Orthorhombic W2TiMoTe8 from first principles

The starting structure is that of MoTe2 (P6_3/mmc), with 1/2 of the Mo replaced by W and 1/4 of the Mo replaced by Ti in one ordered arrangement.

Structure relaxed by r2SCAN+rVV10 in the program VASP. Also run on that structure: the hybrid HSE06 (VASP) and TM (VASP). Relaxed separately: rev-vdW-DF2 (Quantum ESPRESSO).

Computing times, on virtual CPUs of a shared Intel Xeon server
Method | k-points | One run
r2SCAN+rVV10 (VASP) | 8×2×5 | not given
rev-vdW-DF2 (Quantum ESPRESSO) | 8×2×5 | 7.3 min on 16 CPUs
TM (VASP) | 8×2×5 | not given
HSE06 (VASP) | 8×2×6 | not given
One run is the wall time to compute the 12-atom cell from scratch, at fixed geometry with those k-points, plus any analysis of its bands, orbitals and charges, which differs between methods. HSE06 (VASP) takes its exact exchange from every second k-point along each axis.

HSE06 tends to make a metal's bands too wide and its moments too large, so a GGA is often nearer to measurement. TM is Tao and Mo's meta-GGA, which comes from an expansion of the density matrix. The density of states is a broadened average over interpolated bands, and can be 20% or more from the value at the Fermi level itself.

Property | Method and value
Formation energy (eV/atom) | r2SCAN+rVV10 gives −0.266, rev-vdW-DF2 gives −0.214
Volume per atom (Å³) | r2SCAN+rVV10 gives 26.18, rev-vdW-DF2 gives 25.97
Density of states within 0.4 eV of E_F (states/eV per atom) | r2SCAN+rVV10 gives 0.41, HSE06 gives 0.26, rev-vdW-DF2 gives 0.48, TM gives 0.46

It has no band gap in r2SCAN+rVV10, and the states at the Fermi level are mainly W d, Te p and Ti d. It has none in HSE06 either.

data_W2TiMoTe8
_symmetry_space_group_name_H-M 'Pmm2'
_symmetry_Int_Tables_number 25
_cell_length_a 3.581
_cell_length_b 14.064
_cell_length_c 6.24
_cell_angle_alpha 90
_cell_angle_beta 90
_cell_angle_gamma 90
loop_
_atom_site_label
_atom_site_fract_x
_atom_site_fract_y
_atom_site_fract_z
Ti1 0 0.5 0.6863
Mo1 0 0 0.3321
Te1 0.5 0.3676 0.8332
Te2 0.5 0.1269 0.1664
Te3 0 0.3761 0.3311
Te4 0 0.1263 0.6659
W1 0.5 0 0.8345
W2 0.5 0.5 0.1538